Relaxed structures: Co2NiCu

In Co2NiCu, every Ni atom was replaced by Al, Ag or Pt. Each began in the structure of Co2NiCu, and the atoms and the lattice relaxed within its symmetry.

Co2NiCu (P4mm), spin-polarized, relaxed in LDA (our DFT code):
{"group": "P4mm", "cell": {"a": 2.436, "c": 6.891}, "sites": [["Co", "1a", 0, 0, 0.9987], ["Co", "1b", 0.5, 0.5, 0.2386], ["Cu", "1b", 0.5, 0.5, 0.7394], ["Ni", "1a", 0, 0, 0.4833]]}

Co2NiCu (P4mm), spin-polarized, relaxed in r2SCAN (our DFT code):
{"group": "P4mm", "cell": {"a": 2.492, "c": 7.022}, "sites": [["Co", "1a", 0, 0, 0.9981], ["Co", "1b", 0.5, 0.5, 0.2417], ["Cu", "1b", 0.5, 0.5, 0.7371], ["Ni", "1a", 0, 0, 0.4831]]}

Co2AlCu (P4mm), spin-polarized, relaxed in LDA (our DFT code):
{"group": "P4mm", "cell": {"a": 2.671, "c": 6.144}, "sites": [["Al", "1a", 0, 0, 0.4794], ["Co", "1a", 0, 0, 0.0016], ["Co", "1b", 0.5, 0.5, 0.2322], ["Cu", "1b", 0.5, 0.5, 0.7468]]}

Co2AgCu (P4mm), spin-polarized, relaxed in LDA (our DFT code):
{"group": "P4mm", "cell": {"a": 2.606, "c": 6.961}, "sites": [["Ag", "1a", 0, 0, 0.4879], ["Co", "1a", 0, 0, 0.0022], ["Co", "1b", 0.5, 0.5, 0.2043], ["Cu", "1b", 0.5, 0.5, 0.7656]]}

Co2PtCu (P4mm), spin-polarized, relaxed in LDA (our DFT code):
{"group": "P4mm", "cell": {"a": 2.612, "c": 6.791}, "sites": [["Co", "1a", 0, 0, 0.9999], ["Co", "1b", 0.5, 0.5, 0.2166], ["Cu", "1b", 0.5, 0.5, 0.758], ["Pt", "1a", 0, 0, 0.4856]]}

Co2PtCu (P4mm), spin-polarized, relaxed in r2SCAN (our DFT code):
{"group": "P4mm", "cell": {"a": 2.66, "c": 6.946}, "sites": [["Co", "1a", 0, 0, 0.9959], ["Co", "1b", 0.5, 0.5, 0.2221], ["Cu", "1b", 0.5, 0.5, 0.7555], ["Pt", "1a", 0, 0, 0.4865]]}

Co2PtCu (P4mm), held on the lattice of Co2NiCu, spin-polarized, relaxed in PBEsol (VASP) (doubtful):
{"group": "P4mm", "cell": {"a": 2.469, "c": 6.958}, "sites": [["Co", "1a", 0, 0, 0.9988], ["Co", "1b", 0.5, 0.5, 0.218], ["Cu", "1b", 0.5, 0.5, 0.7582], ["Pt", "1a", 0, 0, 0.485]]}

Co2PtCu (P4mm), held on the lattice of Co2NiCu, spin-polarized, relaxed in LDA (our DFT code) (doubtful):
{"group": "P4mm", "cell": {"a": 2.436, "c": 6.891}, "sites": [["Co", "1a", 0, 0, 0.9983], ["Co", "1b", 0.5, 0.5, 0.2174], ["Cu", "1b", 0.5, 0.5, 0.7591], ["Pt", "1a", 0, 0, 0.4853]]}

Co2PtCu (P4mm), held on the lattice of Co2NiCu, spin-polarized, relaxed in r2SCAN (our DFT code) (doubtful):
{"group": "P4mm", "cell": {"a": 2.492, "c": 7.022}, "sites": [["Co", "1a", 0, 0, 0.9962], ["Co", "1b", 0.5, 0.5, 0.2205], ["Cu", "1b", 0.5, 0.5, 0.7567], ["Pt", "1a", 0, 0, 0.4866]]}
